Computed properties of SrAgLiGe2 (I-4m2)

This crystal was built from SrAgCuGe2 (I-4m2) by replacing Cu by Li.

The DFT code relaxed the cell in r2SCAN, with the DFT code's soft PAW datasets, plane waves to 500 eV, Gaussian smearing of 0.1 eV. A copy was also relaxed with the hybrid HSE06, PBEsol and the machine-learned potential PET-OMat-S.

Computing times, on virtual CPUs of a shared Intel Xeon server
Method | k-points | One run
r2SCAN | 9×9×9 | 2.9 min on 1 CPU
PBEsol | 9×9×9 | 2.2 min on 1 CPU
r2SCAN+SOC | 9×9×9 | 7.4 min on 1 CPU
HSE06 | 7×7×7 | 2.2 min on 4 CPUs
PET-OMat-S | n/a | 1.2 s on 1 CPU
One run is the wall time to compute the 5-atom cell from scratch, at fixed geometry with those k-points, plus any analysis of its bands, orbitals and charges, which differs between methods.

HSE06 tends to make a metal's bands too wide and its moments too large, so a GGA is often nearer to measurement. The density of states is a broadened average over interpolated bands, and can be 20% or more from the value at the Fermi level itself.

The crystal is tetragonal (I-4m2). Its primitive cell in extended XYZ format, in Å:
5
Lattice="0 -4.3907 0 -4.3907 0 0 2.1954 -2.1954 -5.4866" pbc="T T T"
Li 0 -2.195 -2.743
Ge -2.195 -2.195 -1.213
Ge 0 -4.391 -4.273
Sr 0 0 0
Ag -2.195 -4.391 -2.743

At 0 K, r2SCAN finds no imaginary vibration at the zone centre.

Formation energy (eV/atom): r2SCAN gives −0.468, HSE06 gives −0.417, PBEsol gives −0.463, PET-OMat-S gives −0.436
Volume per atom (Å³): r2SCAN gives 21.15, HSE06 gives 21.31, PBEsol gives 20.46, PET-OMat-S gives 21.60
Bulk modulus (GPa): PBEsol gives 56, PET-OMat-S gives 46
Density of states at E_F (states/eV per atom): r2SCAN gives 0.32, HSE06 gives 0.29, PBEsol gives 0.33
Shear modulus (GPa): PBEsol gives 37, PET-OMat-S gives 33
Debye temperature from elasticity (K): PBEsol gives 309, PET-OMat-S gives 293
Highest phonon at Γ (cm⁻¹): r2SCAN gives 346, HSE06 gives 338, PBEsol gives 352, PET-OMat-S gives 317

It has no band gap in r2SCAN. It has none in HSE06 either.